Relaxed structures: SbSn2

In SbSn2, a fraction x of the Sn atoms was replaced by Ge. Every composition used one cell of 12 atoms with 8 of these sites, and the atoms and the lattice relaxed.

SbGe2 (P2), unstable to distortion according to a learned potential, relaxed in PBEsol:
{"group": "P2", "cell": {"a": 2.991, "b": 23.37, "c": 3.994, "beta": 111.89}, "sites": [["Ge", "1a", 0, 0.6909, 0], ["Ge", "1a", 0, 0.9894, 0], ["Ge", "1b", 0, 0.9141, 0.5], ["Ge", "1c", 0.5, 0.1381, 0], ["Ge", "1c", 0.5, 0.5155, 0], ["Ge", "1c", 0.5, 0.8391, 0], ["Ge", "1d", 0.5, 0.0643, 0.5], ["Ge", "1d", 0.5, 0.7646, 0.5], ["Sb", "1a", 0, 0.3265, 0], ["Sb", "1b", 0, 0.2255, 0.5], ["Sb", "1b", 0, 0.603, 0.5], ["Sb", "1d", 0.5, 0.4291, 0.5]]}
